Trigonal Al5AgSeS7 from first principles

This crystal was derived from Sc5AgS8 (F-43m) by replacing 12.5% of the S by Se in an ordered pattern, then replacing Sc by Al.

The geometry is from HSE06 (VASP, 450 eV cutoff) under symmetry constraints. Values from r2SCAN (VASP) and the machine-learned potential PET-OMat-S follow a separate relaxation.

Computing times, on virtual CPUs of a shared Intel Xeon server
Method | k-points | One run
HSE06 (VASP) | 2×2×2 | 5.9 min on 4 CPUs
r2SCAN (VASP) | 5×5×5 | 6 min on 1 CPU
mTASK (VASP) | 5×5×5 | 4.5 min on 1 CPU
DD-r2SCANH (VASP) | 3×3×3 | 2.6 min on 12 CPUs
PET-OMat-S | n/a | under 1 s on 1 CPU
One run is the wall time to compute the 14-atom cell from scratch, at fixed geometry with those k-points, plus any analysis of its bands, orbitals and charges, which differs between methods. One run of DD-r2SCANH (VASP) leaves out the run for its permittivity. Semilocal runs correct the energies, forces and stresses of HSE06 (VASP) for a coarse k-mesh, and a single run's time leaves them out.

The formation energy's elemental references include the S8 molecule. The HSE06 k-mesh is coarse, which can put its gap about 0.05 eV off.

Property | Method and value
Band gap (eV) | HSE06 gives 2.39, r2SCAN gives 1.86
Formation energy (eV/atom) | HSE06 gives −1.051, r2SCAN gives −1.106, PET-OMat-S gives −0.930
Volume per atom (Å³) | HSE06 gives 18.82, r2SCAN gives 18.85, PET-OMat-S gives 19.27
Bulk modulus (GPa) | PET-OMat-S gives 78
Harmonic-mean electron mass (m_e) | r2SCAN gives 0.325
Harmonic-mean hole mass (m_e) | r2SCAN gives 0.99

In HSE06 the gap is nearly direct; the conduction edge is mainly Al s and S s.

At 0 K, PET-OMat-S finds no imaginary vibration at the zone centre.

The crystal is trigonal (R3m). Its primitive cell in POSCAR format:
Al5AgSeS7
1.0
7.1905 0 0
3.5952 6.24 -0.0046
3.5952 2.0757 5.871
Se S Al Ag
1 7 5 1
Direct
0.6186 0.1443 0.6186
0.6164 0.6146 0.1525
0.6164 0.6146 0.6164
0.1525 0.6146 0.6164
0.1354 0.5937 0.1354
0.1369 0.1397 0.5865
0.1369 0.1397 0.1369
0.5865 0.1397 0.1369
0.7564 0.7309 0.7564
0.3669 0.8994 0.3669
0.3652 0.371 0.8985
0.3652 0.371 0.3652
0.8985 0.371 0.3652
0.998 0.006 0.998

Ag has 4 S at 2.42 to 2.43 Å.